Tetragonal Mg2Co2Si from first principles

This crystal was built from Mg2Co2Ge (P4/mbm) by replacing Ge by Si.

How was it computed?
PBEsol: plane-wave DFT (our DFT code), gave the structure
HSE06: hybrid DFT (our DFT code), relaxed for itself
SevenNet-l3i5: machine-learned potential, relaxed for itself
r2SCAN: meta-GGA DFT (our DFT code), relaxed for itself

Computing times, on virtual CPUs of a shared AMD EPYC server
Method | k-points | One run
PBEsol (our DFT code) | 6×6×8 | 41 s on 1 CPU
r2SCAN (our DFT code) | 6×6×8 | 36 s on 1 CPU
TASK (VASP) | 6×6×8 | not given
HSE06 (our DFT code) | 6×6×8 | 45 s on 6 CPUs
SevenNet-l3i5 | n/a | under 1 s on 1 CPU
PBEsol+DMFT (w2dynamics) | 8×6×6 | not given
One run is the wall time to compute the 10-atom cell from scratch, at fixed geometry with those k-points, plus any analysis of its bands, orbitals and charges, which differs between methods. DMFT's k-points and times are for primitive cells, which can have fewer atoms, and one run covers its bands and all the iterations of its loop.

The properties listed below are for a state with no moment on Co. HSE06 tends to make a metal's bands too wide and its moments too large, so a GGA is often nearer to measurement. The density of states is a broadened average over interpolated bands, and can be 20% or more from the value at the Fermi level itself.

Where are the atoms?
data_Mg2Co2Si
_symmetry_space_group_name_H-M 'P4/mbm'
_symmetry_Int_Tables_number 127
_cell_length_a 5.749
_cell_length_b 5.749
_cell_length_c 4.212
_cell_angle_alpha 90
_cell_angle_beta 90
_cell_angle_gamma 90
loop_
_atom_site_label
_atom_site_fract_x
_atom_site_fract_y
_atom_site_fract_z
Mg1 0.3293 0.1707 0
Co1 0.1396 0.3604 0.5
Si1 0 0 0.5

What is known of its stability?
At 0 K, PBEsol finds no imaginary vibration at the zone centre.

What does the calculation predict?
Property | PBEsol | HSE06 | SevenNet-l3i5 | r2SCAN
Formation energy (eV/atom) | −0.243 | 0.016 | −0.185 | −0.115
Volume per atom (Å³) | 13.92 | 13.80 | 14.34 | 13.99
Bulk modulus (GPa) | 120 | n/a | 104 | 121
Density of states at E_F (states/eV per atom) | 0.69 | 0.32 | n/a | 0.64
Shear modulus (GPa) | 61 | n/a | 33 | 66
Debye temperature from elasticity (K) | 501 | n/a | 374 | 519
Highest phonon at Γ (cm⁻¹) | 428 | n/a | 395 | 424

It has no band gap in PBEsol, and the states at the Fermi level are mainly Co d. It has none in HSE06 either. Dynamical mean-field theory (PBEsol+DMFT in w2dynamics; U = 7.3 eV and J = 0.88 eV on Co d) describes the paramagnet at 600 K. Such results depend on U and J. The paramagnet is a Fermi liquid. It has a mass enhancement of 1.3 and no large unscreened d moment.